Crystal record: HfZrTiS2Se4 (P-1)

This crystal was derived from Hf2TiS2Se4 (C2/m; itself made from HfSe2 by substitution) by replacing 50% of the Hf by Zr in an ordered pattern.

Method
We optimised the atoms and lattice with plane-wave r2SCAN+D3(BJ) in our DFT code, keeping the symmetry. We then ran the hybrid HSE06+D3(BJ) (our DFT code) on the result. For comparison we relaxed it with rVV10 (our DFT code).

Computing times, on virtual CPUs of a shared Intel Xeon server
Method | k-points | One run
r2SCAN+D3(BJ) (our DFT code) | 5×5×3 | 2.1 min on 4 CPUs
r2SCAN+D3(BJ) (VASP) | 5×5×3 | not given
rVV10 (our DFT code) | 5×5×3 | 2.3 min on 2 CPUs
r2SCAN (our DFT code) | 5×5×3 | 1.9 min on 2 CPUs
HSE06+D3(BJ) (our DFT code) | 3×3×2 | 1.8 min on 4 CPUs
One run is the wall time to compute the 18-atom cell from scratch, at fixed geometry with those k-points, plus any analysis of its bands, orbitals and charges, which differs between methods. Semilocal runs correct the energies, forces and stresses of HSE06+D3(BJ) (our DFT code) for a coarse k-mesh, and a single run's time leaves them out.

The formation energy's elemental references include the S8 molecule. The HSE06+D3(BJ) k-mesh is coarse, which can put its gap about 0.05 eV off.

Structure
The crystal is triclinic (P-1). Its primitive cell in fractional coordinates:
a, b, c = 7.058, 7.059, 9.685 Å; α, β, γ = 95.52°, 95.74°, 117.54°
S 0.0114 0.7725 0.5572
S 0.5055 0.267 0.555
S 0.4886 0.7275 0.4428
S 0.9945 0.233 0.445
Ti 0.0008 0.002 0.0011
Ti 0.4992 0.498 0.9989
Se 0.1839 0.9266 0.215
Se 0.6813 0.4235 0.2162
Se 0.1508 0.4011 0.1049
Se 0.6501 0.9018 0.1026
Se 0.3492 0.0989 0.8951
Se 0.8499 0.5982 0.8974
Se 0.3161 0.5734 0.785
Se 0.8187 0.0765 0.7838
Zr 0.8307 0.8349 0.3333
Zr 0.6693 0.6651 0.6667
Hf 0.3325 0.3357 0.3356
Hf 0.1675 0.1643 0.6644

Properties
Property | Method and value
Band gap (eV) | r2SCAN+D3(BJ) gives 0.38, HSE06+D3(BJ) gives 0.83, rVV10 gives 0.10
Formation energy (eV/atom) | r2SCAN+D3(BJ) gives −1.571, rVV10 gives −1.346
Volume per atom (Å³) | r2SCAN+D3(BJ) gives 23.34, rVV10 gives 23.88

In r2SCAN+D3(BJ) the gap is nearly direct in this ordered cell; the valence edge is mainly Se p; the conduction edge is mainly Ti d.